Relaxed structures: Cu2ZnSiTe4

The amount of Hg in Cu2ZnSiTe4 was varied, by putting it in place of one Cu atom in cells of 40 and 16 atoms. In each cell the atoms and the lattice relaxed.

Hg substituting for Cu in Cu2ZnSiTe4 (I-42m), 10% Hg, relaxed in r2SCAN (our DFT code):
{"group": "I-4", "cell": {"a": 13.494, "c": 11.966}, "sites": [["Cu", "2b", 0, 0, 0.5], ["Cu", "8g", 0.099, 0.6965, 0.9968], ["Cu", "8g", 0.1008, 0.7, 0.5005], ["Hg", "2a", 0, 0, 0], ["Si", "2d", 0, 0.5, 0.75], ["Si", "8g", 0.1025, 0.2018, 0.2545], ["Te", "8g", 0.0499, 0.3544, 0.8782], ["Te", "8g", 0.0499, 0.3472, 0.3816], ["Te", "8g", 0.0512, 0.8363, 0.1324], ["Te", "8g", 0.0542, 0.8515, 0.6184], ["Te", "8g", 0.2442, 0.2471, 0.1181], ["Zn", "2c", 0, 0.5, 0.25], ["Zn", "8g", 0.0992, 0.2054, 0.7434]]}

Hg substituting for Cu in Cu2ZnSiTe4 (I-42m), 10% Hg, relaxed in PBEsol (our DFT code):
{"group": "I-4", "cell": {"a": 13.406, "c": 11.836}, "sites": [["Cu", "2b", 0, 0, 0.5], ["Cu", "8g", 0.0988, 0.6964, 0.9968], ["Cu", "8g", 0.1009, 0.7001, 0.5003], ["Hg", "2a", 0, 0, 0], ["Si", "2d", 0, 0.5, 0.75], ["Si", "8g", 0.1027, 0.2018, 0.2545], ["Te", "8g", 0.0496, 0.3478, 0.3828], ["Te", "8g", 0.0503, 0.3539, 0.8795], ["Te", "8g", 0.0519, 0.8361, 0.1317], ["Te", "8g", 0.0536, 0.8512, 0.617], ["Te", "8g", 0.245, 0.2473, 0.1168], ["Zn", "2c", 0, 0.5, 0.25], ["Zn", "8g", 0.0991, 0.2052, 0.7435]]}

Hg substituting for Cu in Cu2ZnSiTe4 (I-42m), 10% Hg, relaxed in HSE06 (our DFT code):
{"group": "I-4", "cell": {"a": 13.531, "c": 12.025}, "sites": [["Cu", "2b", 0, 0, 0.5], ["Cu", "8g", 0.0991, 0.6969, 0.9965], ["Cu", "8g", 0.1004, 0.7, 0.5002], ["Hg", "2a", 0, 0, 0], ["Si", "2d", 0, 0.5, 0.75], ["Si", "8g", 0.1024, 0.2015, 0.2542], ["Te", "8g", 0.0493, 0.8372, 0.1325], ["Te", "8g", 0.0493, 0.3561, 0.8769], ["Te", "8g", 0.0509, 0.3457, 0.3798], ["Te", "8g", 0.0556, 0.8519, 0.62], ["Te", "8g", 0.2427, 0.2471, 0.12], ["Zn", "2c", 0, 0.5, 0.25], ["Zn", "8g", 0.099, 0.2054, 0.7438]]}

Hg substituting for Cu in Cu2ZnSiTe4 (I-42m), 25% Hg, relaxed in r2SCAN (our DFT code):
16
Lattice="-3.0204 3.0111 -5.9895 -3.0204 3.0111 5.9895 6.233 6.2146 0" pbc="T T T"
Te -1.577 4.667 -4.588
Te 1.638 7.661 -4.435
Hg 0.048 3.059 -2.957
Cu 0.144 9.178 -2.978
Cu -2.972 6.07 -2.922
Te -1.448 7.676 -1.591
Te 1.737 10.679 -1.591
Te 1.778 4.697 -1.466
Te 4.552 7.636 -1.466
Zn 0.107 6.216 0.014
Zn 0.181 12.139 0.014
Si -2.858 9.132 0.05
Si 3.146 9.223 0.05
Te -1.347 4.463 1.401
Te 1.671 7.683 1.555
Cu 0.144 9.178 2.939

Hg substituting for Cu in Cu2ZnSiTe4 (I-42m), 25% Hg, relaxed in PBEsol (our DFT code):
16
Lattice="-3.0037 2.9945 -5.9296 -3.0037 2.9945 5.9296 6.1763 6.158 0" pbc="T T T"
Te -1.585 4.635 -4.529
Te 1.617 7.609 -4.373
Cu 0.127 9.11 -2.951
Hg 0.042 3.037 -2.932
Cu -2.961 6.031 -2.889
Te -1.444 7.617 -1.591
Te 1.698 10.603 -1.591
Te 1.752 4.668 -1.456
Te 4.509 7.563 -1.456
Zn 0.096 6.171 0.004
Zn 0.158 12.05 0.004
Si -2.853 9.067 0.052
Si 3.106 9.153 0.052
Te -1.334 4.433 1.401
Te 1.64 7.617 1.557
Cu 0.127 9.11 2.909

Hg substituting for Cu in Cu2ZnSiTe4 (I-42m), 25% Hg, relaxed in HSE06 (VASP):
16
Lattice="-3.0566 3.0533 -6.0564 -3.0566 3.0533 6.0564 6.1525 6.1458 0" pbc="T T T"
Te -1.599 4.716 -4.622
Te 1.51 7.624 -4.486
Hg 0.01 3.063 -3.02
Cu 0.029 9.189 -3.021
Cu -3.047 6.116 -2.944
Te -1.545 7.712 -1.565
Te 1.604 10.667 -1.565
Te 1.695 4.679 -1.467
Te 4.478 7.593 -1.467
Zn 0.028 6.227 0.006
Si -2.985 9.19 0.01
Si 3.044 9.189 0.01
Zn 0.031 12.152 0.006
Te -1.438 4.463 1.435
Te 1.606 7.701 1.57
Cu 0.029 9.189 2.95
